Relaxed structures: Y2Sc5InN8

In Y2Sc5InN8, every In atom was replaced by Al or Ga. Each began in the structure of Y2Sc5InN8, and the atoms and the lattice relaxed within its symmetry.

Y2Sc5AlN8 (P4/mmm), unstable to distortion according to a learned potential, relaxed in r2SCAN:
{"group": "P4/mmm", "cell": {"a": 4.606, "c": 9.008}, "sites": [["Al", "1c", 0.5, 0.5, 0], ["N", "2e", 0, 0.5, 0.5], ["N", "2f", 0, 0.5, 0], ["N", "2g", 0, 0, 0.2571], ["N", "2h", 0.5, 0.5, 0.2284], ["Sc", "1b", 0, 0, 0.5], ["Sc", "4i", 0, 0.5, 0.2449], ["Y", "1a", 0, 0, 0], ["Y", "1d", 0.5, 0.5, 0.5]]}

Y2Sc5GaN8 (P4/mmm), relaxed in r2SCAN:
{"group": "P4/mmm", "cell": {"a": 4.621, "c": 9.043}, "sites": [["Ga", "1c", 0.5, 0.5, 0], ["N", "2e", 0, 0.5, 0.5], ["N", "2f", 0, 0.5, 0], ["N", "2g", 0, 0, 0.257], ["N", "2h", 0.5, 0.5, 0.2351], ["Sc", "1b", 0, 0, 0.5], ["Sc", "4i", 0, 0.5, 0.246], ["Y", "1a", 0, 0, 0], ["Y", "1d", 0.5, 0.5, 0.5]]}
